Relaxed structures: HfZrSi2O8

One point defect at a time was put into HfZrSi2O8: Si vacancy (site 1 of 2); Hf-on-Si antisite (site 1 of 2); Li interstitial. The perfect cell has 36 atoms. Its lattice was held, and the atoms relaxed.

A neutral Si vacancy (site 1 of 2) in HfZrSi2O8 (I-4m2), 36-atom cell, spin-polarized, relaxed in PBEsol (VASP):
{"group": "I-4m2", "cell": {"a": 6.59, "c": 17.92}, "sites": [["Hf", "2b", 0, 0, 0.5], ["Hf", "4e", 0, 0, 0.1682], ["O", "8i", 0, 0.1831, 0.3939], ["O", "8i", 0, 0.184, 0.7281], ["O", "8i", 0, 0.1844, 0.0611], ["O", "8i", 0, 0.3131, 0.5233], ["O", "8i", 0, 0.3143, 0.8564], ["O", "8i", 0, 0.3144, 0.1856], ["Si", "2a", 0, 0, 0], ["Si", "4e", 0, 0, 0.3327], ["Si", "4f", 0, 0.5, 0.5829], ["Zr", "2d", 0, 0.5, 0.75], ["Zr", "4f", 0, 0.5, 0.0863]]}

A neutral Hf-on-Si antisite (site 1 of 2) in HfZrSi2O8 (I-4m2), 36-atom cell, relaxed in PBEsol (VASP):
{"group": "I-4m2", "cell": {"a": 6.59, "c": 17.92}, "sites": [["Hf", "2b", 0, 0, 0.5], ["Hf", "2c", 0, 0.5, 0.25], ["Hf", "4e", 0, 0, 0.1597], ["O", "8i", 0, 0.1839, 0.7278], ["O", "8i", 0, 0.1841, 0.3944], ["O", "8i", 0, 0.1859, 0.0572], ["O", "8i", 0, 0.2985, 0.1772], ["O", "8i", 0, 0.3129, 0.5241], ["O", "8i", 0, 0.3146, 0.8569], ["Si", "2a", 0, 0, 0], ["Si", "4e", 0, 0, 0.3332], ["Si", "4f", 0, 0.5, 0.5838], ["Zr", "2d", 0, 0.5, 0.75], ["Zr", "4f", 0, 0.5, 0.0789]]}

A neutral Li interstitial in HfZrSi2O8 (I-4m2), 36-atom cell, spin-polarized, relaxed in PBEsol (VASP):
37
Lattice="0 6.5896 0 6.5896 0 0 3.2948 3.2948 -8.9598" pbc="T T T"
O 7.853 3.296 -8.58
O 5.388 3.353 -8.495
O 5.363 6.653 -7.891
O 7.759 6.656 -7.868
Si 6.682 3.257 -7.477
Li 5.039 4.905 -7.494
Zr 3.219 6.722 -7.476
O 3.298 4.579 -7.063
O 3.281 8.773 -7.086
O 6.577 4.553 -6.463
O 6.649 8.677 -6.373
Si 3.277 3.361 -5.968
Hf 6.631 6.651 -5.943
O 4.549 6.625 -5.581
O 2.088 6.658 -5.55
O 2.078 3.364 -4.879
O 4.505 3.351 -4.901
Zr 6.587 3.331 -4.461
Si 3.333 6.64 -4.494
O 6.614 5.423 -4.104
O 6.609 7.833 -4.081
O 3.323 1.281 -3.423
O 3.318 5.413 -3.423
Hf 3.298 3.349 -2.997
Si 6.614 6.62 -2.997
O 1.233 3.329 -2.572
O 5.366 3.318 -2.57
O 1.221 6.617 -1.892
O 5.402 6.627 -1.913
Si 6.597 3.311 -1.5
Zr 3.314 6.649 -1.534
O 3.291 2.141 -1.09
O 3.287 4.568 -1.117
O 6.618 2.095 -0.412
O 6.575 4.556 -0.444
Hf 6.583 6.601 -0.052
Si 3.287 3.372 -0.026
